Relaxed structures: ScP

In ScP at 16 GPa, every P atom was replaced by N, As, Sb or Bi. Each began in the structure of ScP, and the atoms and the lattice relaxed at 16 GPa within its symmetry.

ScN (Fm-3m), at 16 GPa, relaxed in PBEsol (Quantum ESPRESSO):
{"group": "Fm-3m", "cell": {"a": 4.369}, "sites": [["N", "4b", 0, 0, 0.5], ["Sc", "4a", 0, 0, 0]]}

ScAs (Fm-3m), at 16 GPa, relaxed in PBEsol (Quantum ESPRESSO):
{"group": "Fm-3m", "cell": {"a": 5.176}, "sites": [["As", "4b", 0, 0, 0.5], ["Sc", "4a", 0, 0, 0]]}

ScSb (Fm-3m), at 16 GPa, relaxed in PBEsol (Quantum ESPRESSO):
{"group": "Fm-3m", "cell": {"a": 5.501}, "sites": [["Sb", "4b", 0, 0, 0.5], ["Sc", "4a", 0, 0, 0]]}

ScBi (Fm-3m), at 16 GPa, relaxed in PBEsol (Quantum ESPRESSO):
{"group": "Fm-3m", "cell": {"a": 5.608}, "sites": [["Bi", "4b", 0, 0, 0.5], ["Sc", "4a", 0, 0, 0]]}
